Relaxed structures: Sc7CoCl12

One point defect at a time was put into Sc7CoCl12: Co-on-Cl antisite (site 1 of 2); Cl interstitial. The perfect cell has 40 atoms. Its lattice was held, and the atoms relaxed.

Sc7CoCl12 (R-3), relaxed in r2SCAN:
{"group": "R-3", "cell": {"a": 13.232, "c": 9.248}, "sites": [["Cl", "18f", 0.0215, 0.5856, 0.6556], ["Cl", "18f", 0.0469, 0.1699, 0.338], ["Co", "3a", 0, 0, 0], ["Sc", "3b", 0, 0, 0.5], ["Sc", "18f", 0.0432, 0.1656, 0.8556]]}

Sc7CoCl12 (R-3), relaxed in PBEsol:
{"group": "R-3", "cell": {"a": 13.09, "c": 9.108}, "sites": [["Cl", "18f", 0.0218, 0.5859, 0.6564], ["Cl", "18f", 0.0468, 0.1712, 0.3374], ["Co", "3a", 0, 0, 0], ["Sc", "3b", 0, 0, 0.5], ["Sc", "18f", 0.0437, 0.1667, 0.8533]]}

A neutral Co-on-Cl antisite (site 1 of 2) in Sc7CoCl12 (R-3), 40-atom cell, spin-polarized, relaxed in r2SCAN:
40
Lattice="0 -7.6394 -6.1651 6.6159 -3.8197 6.1651 -6.6159 -3.8197 6.1651" pbc="T T T"
Cl -1.438 -9.054 -3.02
Cl 1.946 -8.132 -3.041
Cl -0.451 -5.681 -3.042
Sc -0.016 -7.634 -1.509
Cl 0.571 -9.625 -0.107
Cl -1.986 -7.135 -0.106
Cl 1.43 -6.245 0.019
Co -0.018 -0.026 0.015
Cl -3.035 -10.609 0.065
Cl 4.006 -8.84 0.135
Cl -1.003 -3.609 0.133
Sc 4.702 -10.988 1.346
Sc -5.223 -10.073 1.316
Sc 0.493 -1.913 1.371
Sc -1.382 -9.248 1.647
Sc -0.586 -5.805 1.749
Sc 1.866 -8.186 1.76
Co -2.614 -7.299 2.384
Cl 2.555 -10.299 3.004
Cl 0.919 -4.127 3.023
Co -0.068 -7.699 3.103
Cl 3.5 -6.735 3.199
Cl -2.679 -5.021 3.182
Cl -1.076 -11.234 3.269
Sc 0.478 -9.547 4.448
Sc 1.309 -6.273 4.486
Sc -1.954 -7.143 4.642
Sc -0.545 -13.431 4.822
Sc 5.215 -5.252 4.826
Sc -4.777 -4.366 4.806
Cl 0.991 -11.732 6.063
Cl -4.05 -6.492 6.125
Cl 3.017 -4.789 6.084
Cl -1.509 -9.163 6.238
Cl 1.979 -8.236 6.181
Cl -0.485 -5.583 6.274
Sc -0.016 -7.661 7.667
Cl 0.487 -9.664 9.217
Cl -1.979 -7.138 9.224
Cl 1.427 -6.249 9.227

A neutral Co-on-Cl antisite (site 1 of 2) in Sc7CoCl12 (R-3), 40-atom cell, spin-polarized, relaxed in PBEsol:
40
Lattice="0 -7.5574 -6.0723 6.5449 -3.7787 6.0723 -6.5449 -3.7787 6.0723" pbc="T T T"
Cl -1.443 -8.98 -2.981
Cl 1.927 -8.052 -2.996
Cl -0.462 -5.621 -2.995
Sc -0.039 -7.57 -1.452
Cl 0.592 -9.558 -0.101
Cl -1.99 -7.086 -0.088
Cl 1.441 -6.167 -0.004
Co -0.018 -0.026 0.022
Cl -3.009 -10.504 0.081
Cl 3.975 -8.74 0.135
Cl -0.998 -3.565 0.103
Sc -5.164 -9.967 1.333
Sc 4.635 -10.867 1.353
Sc 0.483 -1.91 1.378
Sc -1.342 -9.131 1.614
Sc 1.847 -8.095 1.713
Sc -0.574 -5.713 1.667
Co -2.515 -7.162 2.266
Cl 2.522 -10.199 2.963
Cl 0.899 -4.06 2.984
Co -0.061 -7.614 3.053
Cl 3.469 -6.658 3.144
Cl -2.649 -4.964 3.144
Cl -1.068 -11.118 3.229
Sc 0.479 -9.47 4.408
Sc 1.297 -6.196 4.401
Sc -1.936 -7.065 4.546
Sc -0.541 -13.267 4.748
Sc 5.14 -5.201 4.745
Sc -4.704 -4.329 4.732
Cl 0.992 -11.613 6.001
Cl -4.018 -6.436 6.033
Cl 2.98 -4.732 5.999
Cl 1.948 -8.131 6.105
Cl -1.489 -9.068 6.159
Cl -0.492 -5.536 6.186
Sc -0.027 -7.574 7.552
Cl 0.474 -9.542 9.065
Cl -1.958 -7.062 9.08
Cl 1.396 -6.188 9.084

A neutral Cl interstitial in Sc7CoCl12 (R-3), 40-atom cell, spin-polarized, relaxed in r2SCAN:
41
Lattice="0 -7.6394 -6.1651 6.6159 -3.8197 6.1651 -6.6159 -3.8197 6.1651" pbc="T T T"
Cl -0.439 -5.721 -3.051
Cl -1.46 -9.027 -3.005
Cl 1.948 -8.214 -2.998
Sc 0.004 -7.637 -1.518
Cl 0.533 -9.554 -0.048
Cl 1.433 -6.237 -0.045
Co 0.023 -0.031 0.029
Cl -1.899 -7.145 0.063
Cl -0.965 -3.584 0.117
Cl -2.968 -10.604 0.169
Cl 4.109 -8.792 0.159
Sc 4.706 -11.009 1.341
Sc -5.168 -10.117 1.373
Sc 0.523 -1.926 1.374
Sc -1.23 -9.07 1.838
Sc 2.118 -8.156 1.796
Sc -0.479 -5.717 1.764
Cl 2.236 -10.76 2.412
Cl 3.4 -5.961 2.613
Cl -3.471 -8.603 3.027
Co 0.082 -7.663 3.101
Cl 0.792 -4.029 3.129
Cl -2.609 -5.085 3.196
Cl -0.936 -11.147 3.36
Cl 3.258 -8.529 4.105
Sc 0.862 -9.579 4.433
Sc 1.521 -6.364 4.375
Sc -1.857 -7.174 4.481
Sc 5.241 -5.225 4.815
Sc -0.439 -13.365 4.899
Sc -4.699 -4.358 4.859
Cl 3.059 -4.854 5.974
Cl 1.131 -11.728 6.119
Cl -4.008 -6.512 6.1
Cl -1.358 -9.066 6.171
Cl -0.473 -5.702 6.172
Cl 1.816 -8.149 6.561
Sc -0.16 -7.596 7.794
Cl 0.422 -9.604 9.237
Cl -1.974 -6.895 9.326
Cl 1.419 -6.271 9.277

A neutral Cl interstitial in Sc7CoCl12 (R-3), 40-atom cell, spin-polarized, relaxed in PBEsol (doubtful):
41
Lattice="0 -7.5574 -6.0723 6.5449 -3.7787 6.0723 -6.5449 -3.7787 6.0723" pbc="T T T"
Cl -1.443 -8.956 -2.985
Cl 1.955 -8.134 -2.973
Cl -0.443 -5.651 -3.02
Sc 0.011 -7.566 -1.502
Cl 0.543 -9.481 -0.069
Cl -1.887 -7.085 0.026
Cl 1.431 -6.178 -0.034
Co 0.017 -0.033 0.026
Cl -2.948 -10.504 0.123
Cl -0.945 -3.538 0.099
Cl 4.085 -8.687 0.179
Sc 4.646 -10.874 1.349
Sc -5.083 -9.996 1.373
Sc 0.527 -1.935 1.373
Sc -1.263 -9.019 1.743
Sc -0.47 -5.692 1.728
Sc 2.054 -8.072 1.768
Cl 2.197 -10.631 2.396
Cl 3.388 -5.864 2.592
Cl -3.455 -8.533 2.97
Co 0.074 -7.583 3.054
Cl -2.579 -5.037 3.14
Cl 0.783 -3.994 3.091
Cl -0.935 -11.025 3.315
Cl 3.227 -8.412 4.052
Sc 0.832 -9.434 4.392
Sc -1.818 -7.103 4.405
Sc 1.563 -6.28 4.372
Sc 5.145 -5.182 4.703
Sc -0.444 -13.188 4.811
Sc -4.653 -4.328 4.753
Cl 3.041 -4.782 5.942
Cl 1.119 -11.609 6.043
Cl -3.976 -6.441 6.004
Cl -1.318 -8.994 6.063
Cl -0.468 -5.622 6.083
Cl 1.818 -8.036 6.489
Sc -0.183 -7.497 7.674
Cl 0.43 -9.503 9.101
Cl -1.981 -6.806 9.214
Cl 1.403 -6.182 9.152
